Orthorhombic TiMoRu2 from first principles

TiMoRu2 was derived from NbMoRu2 (Cmmm; itself made from NbRu by substitution) by replacing Nb by W, then replacing W by Ti.

The geometry is from PBEsol (our DFT code, 420 eV cutoff) under symmetry constraints. Values from the machine-learned potential PET-OMAD-S and PBE (VASP) follow a separate relaxation.

Computing times, on virtual CPUs of a shared Intel Xeon (Granite Rapids) server
Method | k-points | One run
PBEsol (our DFT code) | 9×9×14 | 1.8 min on 1 CPU
PBE (VASP) | 9×9×14 | not given
r2SCAN (our DFT code) | 9×9×14 | 73 s on 1 CPU
PET-OMAD-S | n/a | under 1 s on 1 CPU
One run is the wall time to compute the 4-atom cell from scratch, at fixed geometry with those k-points, plus any analysis of its bands, orbitals and charges, which differs between methods.

The cell's proportions changed by 27% as it relaxed. A machine-learned potential finds that this structure, once disturbed, distorts and gains at least 56 meV per atom. The density of states is a broadened average over interpolated bands, and can be 20% or more from the value at the Fermi level itself.

Formation energy (eV/atom): PBEsol gives −0.189, PET-OMAD-S gives −0.198, PBE gives −0.196
Volume per atom (Å³): PBEsol gives 14.38, PET-OMAD-S gives 14.35, PBE gives 14.87
Bulk modulus (GPa): PBEsol gives 263, PET-OMAD-S gives 245
Density of states at E_F (states/eV per atom): PBEsol gives 1.27, PBE gives 1.31
Shear modulus (GPa): PBEsol gives 70, PET-OMAD-S gives 64
Highest phonon at Γ (cm⁻¹): PBEsol gives 263, PET-OMAD-S gives 259

It has no band gap in PBEsol, and the states at the Fermi level are mainly Ru d and Mo d.

At 0 K, PBEsol finds it unstable, with imaginary vibration at the zone centre (down to 152i cm⁻¹).

data_TiMoRu2
_symmetry_space_group_name_H-M 'Cmmm'
_symmetry_Int_Tables_number 65
_cell_length_a 6.013
_cell_length_b 6.521
_cell_length_c 2.935
_cell_angle_alpha 90
_cell_angle_beta 90
_cell_angle_gamma 90
loop_
_atom_site_label
_atom_site_fract_x
_atom_site_fract_y
_atom_site_fract_z
Ti1 0 0.5 0
Mo1 0 0 0
Ru1 0.25 0.25 0.5